Crystal record: RbCuSe (I4/mmm)

RbCuSe was built from RbCuO (I4/mmm) by replacing O by Se.

Method
We optimised the atoms and lattice with plane-wave r2SCAN in our DFT code, keeping the symmetry. We then ran the hybrid HSE06 (our DFT code) on the result. For comparison we relaxed it with PBEsol (our DFT code).

Computing times, on virtual CPUs of a shared AMD EPYC server
Method | k-points | One run
r2SCAN (our DFT code) | 4×4×4 | 69 s on 1 CPU
PBEsol (our DFT code) | 4×4×4 | 39 s on 1 CPU
r2SCAN+D3(BJ)-ATM (our DFT code) | 4×4×4 | 39 s on 1 CPU
DD-RSH-CAM (VASP) | 2×2×2 | not given
HSE06 (our DFT code) | 3×3×3 | 58 s on 2 CPUs
One run is the wall time to compute the 12-atom cell from scratch, at fixed geometry with those k-points, plus any analysis of its bands, orbitals and charges, which differs between methods. One run of DD-RSH-CAM (VASP) leaves out the run for its permittivity. Semilocal runs correct the energies, forces and stresses of HSE06 (our DFT code) for a coarse k-mesh, and a single run's time leaves them out.

A machine-learned potential finds that this structure, once disturbed, distorts and gains at least 30 meV per atom. The HSE06 k-mesh is coarse, which can put its gap about 0.05 eV off.

Structure
The crystal is tetragonal (I4/mmm). Its primitive cell in POSCAR format:
RbCuSe
1.0
-5.6566 5.6566 3.4305
5.6566 -5.6566 3.4305
5.6566 5.6566 -3.4305
Se Cu Rb
4 4 4
Direct
0.5 0.2204 0.7204
0.5 0.7796 0.2796
0.2204 0.5 0.7204
0.7796 0.5 0.2796
0.3793 0.3793 0.7586
0.6207 0.6207 0.2414
0.3793 0.6207 0
0.6207 0.3793 0
0 0.2932 0.2932
0 0.7068 0.7068
0.2932 0 0.2932
0.7068 0 0.7068

Properties
Property | r2SCAN | HSE06 | PBEsol
Band gap (eV) | 1.48 | 2.26 | 1.12
Formation energy (eV/atom) | −0.747 | n/a | −0.579
Volume per atom (Å³) | 36.59 | n/a | 35.48
Mean static permittivity | 6.0 | n/a | n/a
Harmonic-mean electron mass (m_e) | 0.515 | 0.462 | 0.493

In r2SCAN the gap is direct; the valence edge is mainly Cu d and Se p. AK13 in the program VASP disagrees on the harmonic-mean electron mass, giving 1.524 m_e. The hybrid DD-RSH-CAM in the program VASP disagrees on the band gap, giving 3.57 eV.

Stability
At 0 K, r2SCAN finds a vibration that is very soft or unstable.